Relaxed structures: SnSiO4

In SnSiO4, every Sn atom was replaced by Ge or Zr. Each began in the structure of SnSiO4, and the atoms and the lattice relaxed within its symmetry.

ZrSiO4 (C2), relaxed in PBE (VASP):
{"group": "C2", "cell": {"a": 5.877, "b": 10.178, "c": 9.519, "beta": 90.01}, "sites": [["O", "2a", 0, 0.665, 0], ["O", "2b", 0, 0.3321, 0.5], ["O", "4c", 0.0045, 0.5158, 0.7711], ["O", "4c", 0.2214, 0.7432, 0.2287], ["O", "4c", 0.2327, 0.7425, 0.7754], ["Si", "4c", 0.004, "2/3", 0.8296], ["Zr", "4c", 0.004, 0.3333, 0.7061]]}

GeSiO4 (C2), held on the lattice of SnSiO4, relaxed in PBE (VASP):
{"group": "C2", "cell": {"a": 5.32, "b": 9.429, "c": 9.002, "beta": 90.9}, "sites": [["Ge", "4c", 0.0081, 0.3344, 0.3072], ["O", "2a", 0, 0.6844, 0], ["O", "2b", 0, 0.3662, 0.5], ["O", "4c", 0.051, 0.498, 0.7811], ["O", "4c", 0.1941, 0.7709, 0.7415], ["O", "4c", 0.2119, 0.2067, 0.7528], ["Si", "4c", 0.0086, 0.6647, 0.1807]]}
